Relaxed structures: Mn2CoGe

In Mn2CoGe, one Co atom in 8 was replaced by Mg or Bi. All runs used one cell of 32 atoms, in which the atoms and the lattice relaxed.

Mg substituting for Co in Mn2CoGe (F-43m), 1 in 8, spin-polarized, relaxed in PBEsol (doubtful):
{"group": "F-43m", "cell": {"a": 11.371}, "sites": [["Co", "4c", 0.25, 0.25, 0.25], ["Co", "24f", 0, 0, 0.251], ["Ge", "16e", 0.1202, 0.1202, 0.8798], ["Ge", "16e", 0.1249, 0.1249, 0.3751], ["Mg", "4d", 0.25, 0.25, 0.75], ["Mn", "4a", 0, 0, 0], ["Mn", "4b", 0, 0, 0.5], ["Mn", "16e", 0.1228, 0.1228, 0.6228], ["Mn", "16e", 0.1258, 0.1258, 0.1258], ["Mn", "24g", 0.0015, 0.25, 0.25]]}

Mg substituting for Co in Mn2CoGe (F-43m), 1 in 8, spin-polarized, relaxed in r2SCAN (second run) (doubtful: the run may have ended in a false, metastable or unconverged electronic or spin state):
{"group": "F-43m", "cell": {"a": 11.962}, "sites": [["Co", "4c", 0.25, 0.25, 0.25], ["Co", "24f", 0, 0, 0.2548], ["Ge", "16e", 0.1129, 0.1129, 0.8871], ["Ge", "16e", 0.1285, 0.1285, 0.3715], ["Mg", "4d", 0.25, 0.25, 0.75], ["Mn", "4a", 0, 0, 0], ["Mn", "4b", 0, 0, 0.5], ["Mn", "16e", 0.1167, 0.1167, 0.6167], ["Mn", "16e", 0.125, 0.125, 0.125], ["Mn", "24g", 0.0086, 0.25, 0.75]]}

Bi substituting for Co in Mn2CoGe (F-43m), 1 in 8, spin-polarized, relaxed in r2SCAN (doubtful):
{"group": "F-43m", "cell": {"a": 12.09}, "sites": [["Bi", "4d", 0.25, 0.25, 0.75], ["Co", "4c", 0.25, 0.25, 0.25], ["Co", "24f", 0, 0, 0.2503], ["Ge", "16e", 0.1077, 0.1077, 0.8923], ["Ge", "16e", 0.1269, 0.1269, 0.3731], ["Mn", "4a", 0, 0, 0], ["Mn", "4b", 0, 0, 0.5], ["Mn", "16e", 0.112, 0.112, 0.612], ["Mn", "16e", 0.1251, 0.1251, 0.1251], ["Mn", "24g", 0.0056, 0.25, 0.75]]}

Bi substituting for Co in Mn2CoGe (F-43m), 1 in 8, spin-polarized, relaxed in PBEsol (doubtful):
{"group": "F-43m", "cell": {"a": 11.538}, "sites": [["Bi", "4d", 0.25, 0.25, 0.75], ["Co", "4c", 0.25, 0.25, 0.25], ["Co", "24f", 0, 0, 0.2511], ["Ge", "16e", 0.1123, 0.1123, 0.8877], ["Ge", "16e", 0.1245, 0.1245, 0.3755], ["Mn", "4a", 0, 0, 0], ["Mn", "4b", 0, 0, 0.5], ["Mn", "16e", 0.1192, 0.1192, 0.6192], ["Mn", "16e", 0.1274, 0.1274, 0.1274], ["Mn", "24g", 0.003, 0.25, 0.25]]}
